Relaxed structures: MoSeTe

In MoSeTe, every Mo atom was replaced by Zr, Nb, Sn or W. Each began in the structure of MoSeTe, and the atoms and the lattice relaxed within its symmetry.

ZrSeTe (P63mc), relaxed in rev-vdW-DF2 (VASP):
{"group": "P6_3mc", "cell": {"a": 3.793, "c": 13.495}, "sites": [["Se", "2b", "1/3", "2/3", 0.6238], ["Te", "2b", "1/3", "2/3", 0.886], ["Zr", "2b", "1/3", "2/3", 0.2402]]}

SnSeTe (P63mc), unstable to distortion according to a learned potential, relaxed in rev-vdW-DF2 (VASP):
{"group": "P6_3mc", "cell": {"a": 4.028, "c": 12.042}, "sites": [["Se", "2b", "1/3", "2/3", 0.599], ["Sn", "2b", "1/3", "2/3", 0.2439], ["Te", "2b", "1/3", "2/3", 0.9071]]}

NbSeTe (P63mc), held on the lattice of MoSeTe, relaxed in rev-vdW-DF2 (VASP):
{"group": "P6_3mc", "cell": {"a": 3.418, "c": 13.496}, "sites": [["Nb", "2b", "1/3", "2/3", 0.2423], ["Se", "2b", "1/3", "2/3", 0.6193], ["Te", "2b", "1/3", "2/3", 0.8884]]}
